Relaxed structures: MgZnHg2Te4

In MgZnHg2Te4, a fraction x of the Hg atoms was replaced by Sn. Every composition used one cell of 16 atoms with 4 of these sites, and the atoms and the lattice relaxed.

MgZnHg2Te4 (Fmm2), relaxed in PBEsol (VASP):
{"group": "Fmm2", "cell": {"a": 9.068, "b": 9.07, "c": 12.645}, "sites": [["Hg", "8b", 0.25, 0.25, 0.25], ["Mg", "4a", 0, 0, 0], ["Te", "8c", 0, 0.2395, 0.6182], ["Te", "8d", 0.2395, 0, 0.3818], ["Zn", "4a", 0, 0, 0.5]]}

MgZnSnHgTe4 (C2), relaxed in PBEsol (VASP):
{"group": "C2", "cell": {"a": 9.213, "b": 13.128, "c": 6.519, "beta": 134.95}, "sites": [["Hg", "2b", 0, 0.2501, 0.5], ["Mg", "2a", 0, 0.0001, 0], ["Sn", "2b", 0, 0.7501, 0.5], ["Te", "4c", 0.2242, 0.3888, 0.9695], ["Te", "4c", 0.2455, 0.1111, 0.5212], ["Zn", "2a", 0, 0.5, 0]]}

MgZnSn2Te4 (Fmm2), relaxed in PBEsol (VASP):
{"group": "Fmm2", "cell": {"a": 9.156, "b": 9.156, "c": 14.123}, "sites": [["Mg", "4a", 0, 0, 0], ["Sn", "8b", 0.25, 0.25, 0.25], ["Te", "8c", 0, 0.2396, 0.6054], ["Te", "8d", 0.2396, 0, 0.3946], ["Zn", "4a", 0, 0, 0.5]]}
